Relaxed structures: Si2CGe

One point defect at a time was put into Si2CGe: Si vacancy (next to 2 C); Ge interstitial. The perfect cell has 32 atoms. Its lattice was held, and the atoms relaxed.

Si2CGe (Pmm2), relaxed in PBEsol (Quantum ESPRESSO):
{"group": "Pmm2", "cell": {"a": 3.368, "b": 3.566, "c": 5.115}, "sites": [["C", "1d", 0.5, 0.5, 0.5101], ["Ge", "1c", 0.5, 0, 0.2996], ["Si", "1a", 0, 0, 0.9851], ["Si", "1b", 0, 0.5, 0.7053]]}

A neutral Si vacancy (next to 2 C) in Si2CGe (Pmm2), 32-atom cell, relaxed in PBEsol (Quantum ESPRESSO):
{"group": "Fmm2", "cell": {"a": 13.471, "b": 14.264, "c": 10.23}, "sites": [["C", "8d", 0.1195, 0, 0.134], ["C", "8d", 0.1394, 0, 0.6293], ["C", "16e", 0.1234, 0.2481, 0.631], ["Ge", "16e", 0.1134, 0.1231, 0.0243], ["Ge", "16e", 0.1279, 0.1205, 0.5304], ["Si", "4a", 0, 0, 0.2352], ["Si", "8b", 0.25, 0.25, 0.2266], ["Si", "8c", 0, 0.084, 0.8399], ["Si", "8c", 0, 0.1321, 0.3724], ["Si", "8c", 0, 0.2362, 0.7294], ["Si", "8d", 0.2445, 0, 0.2279], ["Si", "16e", 0.2463, 0.1254, 0.8688]]}

A neutral Ge interstitial in Si2CGe (Pmm2), 32-atom cell, relaxed in PBEsol (Quantum ESPRESSO):
33
Lattice="0 6.7357 5.115 0 -6.7357 5.115 7.1319 0 -5.115" pbc="T T T"
Ge 5.314 -1.685 -2.52
Ge 7.102 1.98 -1.501
C 6.637 5.062 -0.034
Si 7.119 -3.505 0.11
Si 3.443 0.04 0.149
Si 7.127 0.214 0.101
Si 3.573 3.37 0.154
Si 0.01 -0.022 0.341
Si 7.121 3.419 0.41
Si 5.249 -3.325 1.434
Si 5.311 -6.299 1.536
Si 5.287 -0.06 1.464
Si 1.765 3.329 1.526
Si 5.288 2.914 1.56
Si 1.802 -3.414 1.732
Si 1.797 0.051 1.712
C 5.255 -1.702 2.373
C 1.771 -5.106 2.628
C 5.226 -4.8 2.637
C 1.777 1.742 2.611
C 1.923 -1.677 2.665
C 5.248 1.416 2.663
Ge 6.984 -1.847 3.279
Ge 3.488 -5.017 3.684
Ge 3.707 -1.677 3.683
Ge 7.111 1.471 3.658
Ge 3.481 1.63 3.684
Ge 3.17 5.059 3.763
Ge 0.281 -1.651 3.86
Si 3.409 3.32 5.24
Si 3.565 -0.008 5.286
Si 1.751 0.045 6.66
C 1.633 -1.685 7.565
